Relaxed structures: RhPt2ZnO6

In RhPt2ZnO6, one O atom in 18 (4-fold site) was replaced by N, Cl or Se. All runs used one cell of 30 atoms, in which the atoms and the lattice relaxed.

RhPt2ZnO6 (Cmmm), spin-polarized, relaxed in r2SCAN:
{"group": "Cmmm", "cell": {"a": 7.096, "b": 10.018, "c": 3.125}, "sites": [["O", "4j", 0, 0.1484, 0.5], ["O", "8p", 0.2063, 0.3717, 0], ["Pt", "4f", 0.25, 0.25, 0.5], ["Rh", "2b", 0, 0.5, 0], ["Zn", "2a", 0, 0, 0]]}

RhPt2ZnO6 (Cmmm), spin-polarized, relaxed in PBEsol:
{"group": "Cmmm", "cell": {"a": 7.057, "b": 9.983, "c": 3.125}, "sites": [["O", "4j", 0, 0.1482, 0.5], ["O", "8p", 0.2059, 0.3718, 0], ["Pt", "4f", 0.25, 0.25, 0.5], ["Rh", "2b", 0, 0.5, 0], ["Zn", "2a", 0, 0, 0]]}

RhPt2ZnO6 (Cmmm), spin-polarized, relaxed in r2SCAN+D3(BJ):
{"group": "Cmmm", "cell": {"a": 7.075, "b": 9.993, "c": 3.116}, "sites": [["O", "4j", 0, 0.1483, 0.5], ["O", "8p", 0.2069, 0.372, 0], ["Pt", "4f", 0.25, 0.25, 0.5], ["Rh", "2b", 0, 0.5, 0], ["Zn", "2a", 0, 0, 0]]}

RhPt2ZnO6 (Cmmm), spin-polarized, relaxed in HSE06:
{"group": "Cmmm", "cell": {"a": 7.102, "b": 9.947, "c": 3.103}, "sites": [["O", "4j", 0, 0.152, 0.5], ["O", "8p", 0.2076, 0.3714, 0], ["Pt", "4f", 0.25, 0.25, 0.5], ["Rh", "2b", 0, 0.5, 0], ["Zn", "2a", 0, 0, 0]]}

N substituting for O (4-fold site) in RhPt2ZnO6 (Cmmm), 1 in 18, spin-polarized, relaxed in r2SCAN:
30
Lattice="3.5585 -5.0256 3.1175 3.5585 5.0256 3.1175 -7.1141 0 3.1144" pbc="T T T"
O -0.018 -1.482 1.568
O 0.006 1.494 1.558
O 1.503 -3.744 3.122
O -2.125 -1.284 3.106
O 2.127 -1.284 3.127
Rh -3.568 0.013 3.055
Zn 0.001 -0.025 3.116
O -2.104 1.292 3.098
O 2.106 1.292 3.135
O 1.485 3.747 3.108
Zn 3.45 4.973 3.135
Rh 3.57 0.013 3.178
Pt -5.278 -2.506 4.675
Pt -1.834 -2.506 4.672
Pt 1.791 -2.504 4.674
O 0.02 -1.482 4.665
O -0.005 1.494 4.675
Pt -5.329 2.501 4.676
Pt -1.783 2.501 4.671
Pt 1.77 2.521 4.676
O -1.461 -3.729 6.219
O 2.075 -1.278 6.242
Zn 0.111 -0.052 6.216
Rh 3.559 0.01 6.234
O -2.093 1.296 6.246
O 2.057 1.281 6.229
O -1.444 3.73 6.213
O -2.11 -1.296 6.252
O 0.002 -1.519 7.791
N 0.002 1.555 7.791

N substituting for O (4-fold site) in RhPt2ZnO6 (Cmmm), 1 in 18, spin-polarized, relaxed in PBEsol:
30
Lattice="3.5363 -5.0022 3.1173 3.5363 5.0022 3.1173 -7.0712 0 3.1157" pbc="T T T"
O -0.011 -1.461 1.547
O -0.004 1.499 1.565
Pt 1.765 2.493 1.561
O 1.457 -3.716 3.132
O -2.097 -1.28 3.12
O 2.098 -1.28 3.114
Rh -3.539 0.007 3.099
Zn 0.001 -0.027 3.117
Rh 3.54 0.007 3.135
O -2.087 1.287 3.109
O 2.088 1.287 3.125
O 1.454 3.729 3.109
Pt -5.252 -2.513 4.673
Pt -1.818 -2.513 4.676
Pt 1.77 -2.485 4.679
O 0.012 -1.461 4.686
O 0.005 1.499 4.668
Pt -1.764 2.493 4.673
Pt 1.767 2.517 4.672
O -1.462 -3.731 6.24
O -2.108 -1.298 6.238
O 2.084 -1.273 6.242
Zn 0.031 -0.008 6.241
Rh 3.537 0.01 6.234
Zn 7.043 -0.008 6.227
O -2.072 1.271 6.227
O 2.08 1.286 6.219
O -1.426 3.704 6.229
O 0.001 -1.523 7.792
N 0.001 1.488 7.792

Cl substituting for O (4-fold site) in RhPt2ZnO6 (Cmmm), 1 in 18, spin-polarized, relaxed in r2SCAN:
30
Lattice="3.6317 -5.046 3.1361 3.6317 5.046 3.1361 -7.2647 0 3.1376" pbc="T T T"
O 0.011 1.511 1.532
Pt 1.667 -2.461 1.575
O -0.082 -1.515 1.641
O 1.454 -3.746 3.137
O -2.112 -1.278 3.132
O 2.111 -1.278 3.141
Zn 0 0.134 3.137
O 2.083 1.27 3.116
O 1.497 3.755 3.149
Rh -3.616 0.006 3.198
O -2.083 1.27 3.157
Zn 3.531 4.809 3.261
O 0.081 -1.515 4.632
Pt -1.668 -2.461 4.699
Pt 1.847 -2.54 4.695
O -0.012 1.511 4.741
Pt -1.826 2.535 4.713
Pt 1.784 2.506 4.715
Zn 0.1 -0.237 6.148
Rh -3.649 0.006 6.213
O -1.395 -3.693 6.286
O 2.134 -1.291 6.261
O -2.043 -1.216 6.263
Rh 3.631 0 6.273
O 2.176 1.3 6.272
O -2.238 1.353 6.261
O -1.591 3.83 6.284
Pt -1.808 -2.511 7.834
O -0.001 -1.545 7.842
Cl -0.001 1.489 7.842

Cl substituting for O (4-fold site) in RhPt2ZnO6 (Cmmm), 1 in 18, spin-polarized, relaxed in PBEsol:
30
Lattice="3.6067 -5.0248 3.1378 3.6067 5.0248 3.1378 -7.2158 0 3.1405" pbc="T T T"
O 0.014 1.499 1.534
Pt 1.664 -2.45 1.576
O -0.083 -1.503 1.644
O 1.442 -3.734 3.141
O -2.111 -1.269 3.129
O 2.109 -1.269 3.148
Zn -0.001 0.123 3.139
O 2.078 1.263 3.123
O 1.477 3.737 3.148
Rh -3.594 0.006 3.18
O -2.079 1.263 3.154
Zn 3.518 4.802 3.266
O 0.081 -1.503 4.634
Pt -1.665 -2.45 4.701
Pt 1.835 -2.529 4.699
O -0.015 1.499 4.743
Pt -1.816 2.522 4.715
Pt 1.77 2.496 4.716
Zn 0.087 -0.223 6.149
Rh -3.623 0.006 6.237
O -1.384 -3.682 6.288
O 2.128 -1.288 6.267
O -2.043 -1.212 6.276
Rh 3.606 0.001 6.276
O -2.226 1.343 6.268
O 2.163 1.291 6.275
O -1.568 3.813 6.28
Pt -1.794 -2.503 7.84
O -0.002 -1.53 7.847
Cl -0.002 1.479 7.847

Se substituting for O (4-fold site) in RhPt2ZnO6 (Cmmm), 1 in 18, spin-polarized, relaxed in r2SCAN:
30
Lattice="3.6731 -5.0732 3.1453 3.6731 5.0732 3.1453 -7.3244 0 3.12" pbc="T T T"
O -0.105 -1.463 1.627
O 0.004 1.565 1.587
O 2.155 -1.29 3.123
Zn 0.007 0.13 3.137
O 2.122 1.293 3.12
O 1.422 3.75 3.15
O 1.364 -3.695 3.168
O -2.14 -1.29 3.151
Rh -3.628 0.011 3.23
O -2.107 1.293 3.154
Zn 3.816 4.805 3.269
O 0.119 -1.463 4.646
Pt -1.679 -2.494 4.695
Pt 1.878 -2.519 4.708
Pt 5.499 -2.533 4.722
O 0.011 1.565 4.687
Pt -1.812 2.54 4.697
Pt 1.81 2.555 4.711
Pt 5.367 2.579 4.724
Zn -0.128 -0.268 6.15
O -2.094 -1.253 6.246
Rh -3.682 0.011 6.163
O -2.272 1.359 6.228
O -1.365 -3.714 6.311
O 2.265 -1.323 6.269
Rh 3.68 0.015 6.282
O 2.324 1.379 6.251
O -1.543 3.82 6.293
O 0.018 -1.644 7.842
Se 0.018 1.351 7.842

Se substituting for O (4-fold site) in RhPt2ZnO6 (Cmmm), 1 in 18, spin-polarized, relaxed in PBEsol:
30
Lattice="3.6335 -5.0569 3.1372 3.6335 5.0569 3.1372 -7.2693 0 3.1398" pbc="T T T"
Pt 1.685 -2.467 1.577
O 0.003 1.555 1.586
Pt 1.815 2.525 1.57
O -0.11 -1.452 1.652
O -2.166 -1.287 3.139
O 2.164 -1.287 3.137
Zn -0.001 0.133 3.138
O -2.113 1.282 3.145
O 2.112 1.282 3.132
O 1.44 3.751 3.138
O 1.388 -3.703 3.155
Rh -3.621 0.011 3.177
Zn 3.61 4.774 3.26
O 0.108 -1.452 4.624
Pt -1.687 -2.467 4.699
Pt 1.852 -2.516 4.703
O -0.004 1.555 4.69
Pt -1.816 2.525 4.706
Pt 1.78 2.541 4.71
Zn 0.022 -0.283 6.153
Rh -3.65 0.011 6.239
O -1.348 -3.684 6.294
O 2.192 -1.305 6.276
O -2.094 -1.244 6.276
Rh 3.633 0.019 6.275
O -2.289 1.373 6.259
O 2.244 1.354 6.259
O -1.544 3.813 6.277
O -0.002 -1.637 7.845
Se -0.002 1.339 7.845

Se substituting for O (4-fold site) in RhPt2ZnO6 (Cmmm), 1 in 18, spin-polarized, relaxed in r2SCAN+D3(BJ):
30
Lattice="3.6612 -5.0602 3.1351 3.6612 5.0602 3.1351 -7.3011 0 3.1102" pbc="T T T"
O -0.106 -1.459 1.624
O 0.004 1.557 1.58
O -2.13 -1.284 3.14
O 2.144 -1.284 3.113
Zn 0.007 0.124 3.127
O -2.097 1.286 3.143
O 2.112 1.286 3.11
O 1.422 3.743 3.14
O 1.363 -3.688 3.157
Rh -3.617 0.01 3.219
Zn 3.799 4.801 3.263
O 0.12 -1.459 4.63
Pt -1.673 -2.487 4.681
Pt 1.872 -2.513 4.693
Pt 5.482 -2.526 4.706
O 0.01 1.557 4.673
Pt -1.807 2.534 4.683
Pt 1.804 2.547 4.696
Pt 5.349 2.574 4.708
Zn -0.123 -0.259 6.126
Rh -3.67 0.01 6.145
O 2.254 -1.317 6.249
O -2.084 -1.246 6.227
O -2.262 1.353 6.209
O 2.313 1.372 6.232
O -1.364 -3.707 6.29
Rh 3.668 0.013 6.262
O -1.542 3.814 6.272
O 0.018 -1.637 7.817
Se 0.018 1.349 7.817

Se substituting for O (4-fold site) in RhPt2ZnO6 (Cmmm), 1 in 18, spin-polarized, relaxed in HSE06:
30
Lattice="3.6724 -5.0653 3.1173 3.6724 5.0653 3.1173 -7.3186 0 3.0871" pbc="T T T"
O -0.107 -1.493 1.605
O 0.004 1.599 1.573
O 1.356 -3.683 3.139
O -2.135 -1.307 3.133
O 2.152 -1.307 3.082
Zn 0.009 0.146 3.107
O -2.105 1.312 3.132
O 2.123 1.312 3.082
O 1.412 3.741 3.124
Rh -3.623 0.013 3.245
O 0.124 -1.493 4.61
O 0.013 1.599 4.641
Pt -1.67 -2.5 4.65
Pt 1.879 -2.511 4.664
Pt 5.491 -2.52 4.678
Pt -1.801 2.546 4.654
Pt 1.811 2.554 4.668
Pt 5.36 2.565 4.681
Zn -0.142 -0.285 6.104
Rh -3.678 0.013 6.056
O -2.094 -1.263 6.171
O 2.278 -1.325 6.208
Rh 3.681 0.015 6.225
O -2.267 1.368 6.159
O 2.334 1.382 6.193
O -1.535 3.803 6.248
O -1.362 -3.697 6.26
Zn -3.487 4.78 6.315
O 0.022 -1.661 7.768
Se 0.022 1.363 7.768
